Crystal record: YPd2Ag4 (I4/mmm)

YPd2Ag4 was modelled from CaPd2Ag4 (I4/mmm) by replacing Ca by Y.

The geometry is from r2SCAN (500 eV cutoff) under symmetry constraints. Values from PBEsol and the machine-learned potential PET-OMAD-S follow a separate relaxation.

Computing times, on virtual CPUs of a shared AMD EPYC server
Method | k-points | One run
r2SCAN | 8×8×8 | 52 s on 1 CPU
PBEsol | 8×8×8 | 40 s on 1 CPU
PET-OMAD-S | n/a | under 1 s on 1 CPU
One run is the wall time to compute the 7-atom cell from scratch, at fixed geometry with those k-points, plus any analysis of its bands, orbitals and charges, which differs between methods.

A machine-learned potential finds that this structure, once disturbed, distorts and gains at least 46 meV per atom. The density of states is a broadened average over interpolated bands, and can be 20% or more from the value at the Fermi level itself.

data_YPd2Ag4
_symmetry_space_group_name_H-M 'I4/mmm'
_symmetry_Int_Tables_number 139
_cell_length_a 6.896
_cell_length_b 6.896
_cell_length_c 5.383
_cell_angle_alpha 90
_cell_angle_beta 90
_cell_angle_gamma 90
loop_
_atom_site_label
_atom_site_fract_x
_atom_site_fract_y
_atom_site_fract_z
Y1 0 0 0
Pd1 0 0.5 0.25
Ag1 0.3026 0.3026 0

At 0 K, r2SCAN finds no imaginary vibration at the zone centre, though PET-OMAD-S finds a vibration that is very soft or unstable.

Property | r2SCAN | PBEsol | PET-OMAD-S
Formation energy (eV/atom) | −0.240 | −0.240 | −0.224
Volume per atom (Å³) | 18.29 | 17.76 | 17.74
Bulk modulus (GPa) | n/a | 125 | 120
Density of states at E_F (states/eV per atom) | 0.40 | 0.43 | n/a
Shear modulus (GPa) | n/a | 35 | 31
Debye temperature from elasticity (K) | n/a | 245 | 228
Highest phonon at Γ (cm⁻¹) | 227 | 239 | 237

It has no band gap in r2SCAN.